Relaxed structures: Fe2Pt5Ge

In Fe2Pt5Ge, one Ge atom in 4 was replaced by Al, Si or Bi. All runs used one cell of 32 atoms, in which the atoms and the lattice relaxed.

Fe2Pt5Ge (Pbam), spin-polarized, relaxed in PBEsol:
{"group": "Pbam", "cell": {"a": 5.436, "b": 10.66, "c": 3.93}, "sites": [["Fe", "4g", 0.1954, 0.1396, 0], ["Ge", "2d", 0, 0.5, 0.5], ["Pt", "2b", 0, 0, 0.5], ["Pt", "4g", 0.2069, 0.3912, 0], ["Pt", "4h", 0.0461, 0.7429, 0.5]]}

Al substituting for Ge in Fe2Pt5Ge (Pbam), 1 in 4, spin-polarized, relaxed in PBEsol:
32
Lattice="-5.4233 0.0146 -3.9275 5.4233 -0.0146 -3.9275 0.0284 -10.6691 0" pbc="T T T"
Ge 2.731 -10.668 -5.891
Pt 2.479 -8.069 -5.891
Pt -0.23 -7.914 -5.891
Pt -2.663 -5.337 -5.891
Al 0.016 -5.334 -5.891
Pt 2.692 -5.332 -5.891
Pt 0.257 -2.755 -5.891
Pt -2.452 -2.601 -5.891
Ge -2.704 -0.001 -5.891
Pt -0.001 0 -5.891
Pt -1.564 -9.499 -3.925
Pt 3.859 -9.513 -3.93
Fe -4.337 -9.164 -3.925
Fe 1.087 -9.179 -3.93
Fe -1.616 -6.802 -3.935
Fe 3.807 -6.817 -3.92
Pt -4.283 -6.489 -3.942
Pt 1.14 -6.503 -3.913
Pt -1.11 -4.167 -3.913
Pt 4.313 -4.181 -3.942
Fe -3.778 -3.852 -3.92
Fe 1.646 -3.867 -3.935
Fe -1.059 -1.491 -3.931
Fe 4.364 -1.505 -3.924
Pt -3.832 -1.156 -3.93
Pt 1.591 -1.17 -3.925
Pt 2.491 -8.094 -1.964
Pt -0.229 -7.931 -1.964
Ge 0.017 -5.334 -1.964
Pt 0.256 -2.737 -1.964
Pt -2.464 -2.575 -1.964
Pt 0 0 -1.964

Al substituting for Ge in Fe2Pt5Ge (Pbam), 1 in 4, spin-polarized, relaxed in HSE06:
32
Lattice="-5.4831 0.0089 -4.0323 5.4831 -0.0089 -4.0323 0.0175 -10.6479 0" pbc="T T T"
Ge 2.74 -10.649 -6.049
Pt 2.42 -8.09 -6.049
Pt -0.306 -7.87 -6.049
Pt -2.698 -5.33 -6.049
Al 0.009 -5.324 -6.049
Pt 2.716 -5.318 -6.049
Pt 0.324 -2.777 -6.049
Pt -2.403 -2.558 -6.049
Ge -2.722 0.001 -6.049
Pt 0 0 -6.049
Pt -1.635 -9.522 -4.019
Pt 3.848 -9.531 -4.045
Fe -4.457 -9.116 -4.031
Fe 1.026 -9.125 -4.034
Fe -1.708 -6.822 -4.048
Fe 3.775 -6.831 -4.016
Pt -4.389 -6.439 -4.047
Pt 1.094 -6.448 -4.018
Pt -1.076 -4.2 -4.017
Pt 4.407 -4.209 -4.047
Fe -3.757 -3.817 -4.016
Fe 1.726 -3.826 -4.048
Fe -1.009 -1.523 -4.034
Fe 4.474 -1.532 -4.031
Pt -3.831 -1.117 -4.045
Pt 1.652 -1.126 -4.019
Pt 2.446 -8.12 -2.016
Pt -0.318 -7.875 -2.016
Ge 0.01 -5.323 -2.016
Pt 0.335 -2.772 -2.016
Pt -2.429 -2.528 -2.016
Pt 0 0 -2.016

Si substituting for Ge in Fe2Pt5Ge (Pbam), 1 in 4, spin-polarized, relaxed in PBEsol:
{"group": "C2/m", "cell": {"a": 10.838, "b": 7.886, "c": 10.611, "beta": 90.35}, "sites": [["Fe", "8j", 0.0965, 0.2506, 0.3586], ["Fe", "8j", 0.1556, 0.2492, 0.8596], ["Ge", "2a", 0, 0, 0], ["Ge", "4i", 0.2494, 0.5, 0.4997], ["Pt", "2c", 0, 0, 0.5], ["Pt", "2d", 0, 0.5, 0.5], ["Pt", "4i", 0.024, 0, 0.7582], ["Pt", "4i", 0.0255, 0.5, 0.7618], ["Pt", "4i", 0.2252, 0, 0.2579], ["Pt", "4i", 0.2253, 0.5, 0.2565], ["Pt", "4i", 0.2473, 0.5, 0.9981], ["Pt", "8j", 0.0991, 0.2535, 0.1043], ["Pt", "8j", 0.1472, 0.2498, 0.6084], ["Si", "2b", 0, 0.5, 0]]}

Si substituting for Ge in Fe2Pt5Ge (Pbam), 1 in 4, spin-polarized, relaxed in HSE06:
32
Lattice="-5.4918 -0.0076 -4.0336 5.4918 0.0076 -4.0336 -0.0153 -10.6048 0" pbc="T T T"
Pt 2.388 -8.06 -6.05
Pt -0.351 -7.778 -6.05
Pt -2.704 -5.33 -6.05
Si -0.008 -5.303 -6.05
Pt 2.688 -5.275 -6.05
Pt 0.335 -2.827 -6.05
Pt -2.403 -2.545 -6.05
Ge -2.728 -0.003 -6.05
Pt 0 0 -6.05
Ge 2.729 0.003 -6.05
Pt 1.052 -6.379 -4.052
Pt -1.067 -4.226 -4.052
Pt -1.666 -9.494 -4.024
Pt 3.826 -9.486 -4.044
Fe -4.505 -9.081 -4.027
Fe 0.986 -9.074 -4.04
Fe -1.77 -6.822 -4.033
Fe 3.722 -6.814 -4.034
Pt -4.44 -6.387 -4.015
Pt 4.424 -4.218 -4.015
Fe -3.738 -3.79 -4.034
Fe 1.754 -3.783 -4.033
Fe -1.001 -1.531 -4.04
Fe 4.49 -1.523 -4.027
Pt -3.841 -1.119 -4.043
Pt 1.651 -1.111 -4.024
Pt 2.397 -8.078 -2.017
Pt -0.352 -7.829 -2.017
Ge -0.008 -5.302 -2.017
Pt 0.337 -2.776 -2.017
Pt -2.412 -2.527 -2.017
Pt 0 0 -2.017

Bi substituting for Ge in Fe2Pt5Ge (Pbam), 1 in 4, spin-polarized, relaxed in PBEsol:
32
Lattice="-5.4625 0.0823 -3.9018 5.4625 -0.0823 -3.9018 0.1587 -10.9501 0" pbc="T T T"
Pt 2.656 -8.382 -5.853
Pt -0.065 -8.259 -5.853
Bi 0.08 -5.475 -5.853
Pt 0.223 -2.691 -5.853
Pt -2.499 -2.569 -5.853
Pt -0.001 0 -5.853
Pt -4.097 -6.76 -3.965
Pt 4.257 -4.192 -3.965
Pt -1.439 -9.752 -3.902
Pt 4.024 -9.834 -3.901
Fe 1.236 -9.475 -3.891
Fe -4.226 -9.393 -3.912
Fe 3.993 -7.088 -3.922
Fe -1.469 -7.006 -3.881
Fe -3.834 -3.862 -3.922
Fe 1.629 -3.944 -3.881
Fe 4.384 -1.558 -3.912
Fe -1.079 -1.476 -3.891
Pt 1.597 -1.197 -3.903
Pt -3.866 -1.115 -3.901
Pt 1.366 -6.842 -3.839
Pt -1.206 -4.109 -3.838
Ge 2.887 -10.989 -1.951
Pt 2.681 -8.352 -1.951
Pt -0.087 -8.197 -1.951
Pt -2.548 -5.523 -1.951
Ge 0.082 -5.474 -1.951
Pt 2.707 -5.427 -1.951
Pt 0.245 -2.752 -1.951
Pt -2.523 -2.599 -1.951
Ge -2.728 0.038 -1.951
Pt -0.001 0 -1.951

Bi substituting for Ge in Fe2Pt5Ge (Pbam), 1 in 4, spin-polarized, relaxed in HSE06:
32
Lattice="-5.5542 0.0401 -4.0265 5.5542 -0.0401 -4.0265 0.0791 -10.8071 0" pbc="T T T"
Ge -2.674 -10.783 -6.04
Pt 2.521 -8.293 -6.04
Pt -0.227 -8.115 -6.04
Bi 0.035 -5.405 -6.04
Pt 0.306 -2.693 -6.04
Pt -2.44 -2.515 -6.04
Pt 0 0 -6.04
Ge 2.759 -0.025 -6.04
Pt -4.316 -6.593 -4.099
Pt 4.398 -4.219 -4.104
Pt -1.575 -9.659 -4.013
Pt 3.979 -9.699 -4.04
Fe -4.434 -9.267 -4.047
Fe 1.121 -9.307 -4.006
Fe -1.679 -6.955 -4.018
Fe 3.875 -6.995 -4.035
Pt 1.239 -6.633 -3.954
Fe 1.758 -3.85 -4.02
Fe -3.797 -3.81 -4.033
Fe -1.04 -1.5 -4.006
Fe 4.514 -1.541 -4.047
Pt -3.899 -1.107 -4.04
Pt 1.656 -1.147 -4.013
Pt -1.156 -4.179 -3.949
Pt 0.08 -10.806 -2.013
Pt 2.569 -8.251 -2.013
Pt -0.241 -8.024 -2.013
Pt -2.675 -5.441 -2.013
Ge 0.036 -5.406 -2.013
Pt 2.741 -5.361 -2.013
Pt 0.322 -2.779 -2.013
Pt -2.488 -2.556 -2.013
